Relaxed structures: Sc3GaO6

Hydrostatic pressure was applied to Sc3GaO6. The atoms and the lattice relaxed at each pressure.

Sc3GaO6 (R3), at 4 GPa, relaxed in LDA (Quantum ESPRESSO):
{"group": "R3", "cell": {"a": 5.166, "c": 13.693}, "sites": [["Ga", "3a", 0, 0, 0.1464], ["O", "9b", 0.0066, 0.2965, 0.2479], ["O", "9b", 0.0181, 0.6468, 0.4168], ["Sc", "3a", 0, 0, 0.3588], ["Sc", "3a", 0, 0, 0.6435], ["Sc", "3a", 0, 0, 0.8574]]}

Sc3GaO6 (R3), at 8 GPa, relaxed in LDA (Quantum ESPRESSO):
{"group": "R3", "cell": {"a": 5.144, "c": 13.571}, "sites": [["Ga", "3a", 0, 0, 0.1463], ["O", "9b", 0.0069, 0.2963, 0.2478], ["O", "9b", 0.018, 0.6462, 0.4166], ["Sc", "3a", 0, 0, 0.3594], ["Sc", "3a", 0, 0, 0.6433], ["Sc", "3a", 0, 0, 0.8579]]}

Sc3GaO6 (R3), at 12 GPa, relaxed in LDA (Quantum ESPRESSO):
{"group": "R3", "cell": {"a": 5.124, "c": 13.451}, "sites": [["Ga", "3a", 0, 0, 0.8539], ["O", "9b", 0.0391, 0.6877, 0.9169], ["O", "9b", 0.0445, 0.3707, 0.419], ["Sc", "3a", 0, 0, 0.1415], ["Sc", "3a", 0, 0, 0.3569], ["Sc", "3a", 0, 0, 0.64]]}
